Crystal record: Rb4PI (R-3m)

Rb4PI was modelled from Cs4AsI (C2/m) by replacing As by P, then replacing Cs by Rb.

The geometry is from r2SCAN (our DFT code, 500 eV cutoff) under symmetry constraints. Values from the hybrid HSE06 (our DFT code), PBEsol (our DFT code) and the machine-learned potential PET-OMat-S follow a separate relaxation.

Computing times, on virtual CPUs of a shared AMD EPYC server
Method | k-points | One run
r2SCAN (our DFT code) | 7×7×7 | 63 s on 1 CPU
r2SCAN (VASP) | 7×7×7 | not given
PBEsol (our DFT code) | 7×7×7 | 38 s on 1 CPU
LAK (VASP) | 7×7×7 | not given
TASK (VASP) | 7×7×7 | not given
HSE06 (our DFT code) | 7×7×7 | 36 s on 12 CPUs
PET-OMat-S | n/a | under 1 s on 1 CPU
One run is the wall time to compute the 6-atom cell from scratch, at fixed geometry with those k-points, plus any analysis of its bands, orbitals and charges, which differs between methods.

Spin-orbit coupling is left out of the properties listed below, though the crystal holds I. The formation energy's elemental references include the I2 molecule and orthorhombic P. The density of states is a broadened average over interpolated bands, and can be 20% or more from the value at the Fermi level itself.

Property | r2SCAN | HSE06 | PBEsol | PET-OMat-S
Band gap (eV) | 0.05 | 0.33 | 0.00 | n/a
Formation energy (eV/atom) | −0.791 | −0.678 | −0.654 | −0.639
Volume per atom (Å³) | 50.45 | 51.23 | 48.55 | 52.27
Bulk modulus (GPa) | n/a | 9 | 9 | 8
Density of states at E_F (states/eV per atom) | n/a | n/a | 0.50 | n/a
Shear modulus (GPa) | n/a | 5 | 5 | 4
Debye temperature from elasticity (K) | n/a | 116 | 115 | 115
Highest phonon at Γ (cm⁻¹) | 194 | 194 | 191 | 198

TASK in the program VASP disagrees on the band gap, giving 1.54 eV.

At 0 K, r2SCAN finds no imaginary vibration at the zone centre.

The crystal is trigonal (R-3m). Its primitive cell in extended XYZ format, in Å:
6
Lattice="-5.1898 -2.9964 0.0237 -5.1898 2.9964 0.0237 3.4154 0 -9.7481" pbc="T T T"
P 0 0 0
I -3.482 0 -4.85
Rb -6.949 0 -6.474
Rb -0.015 0 -3.227
Rb -3.501 0 -9.013
Rb -3.463 0 -0.688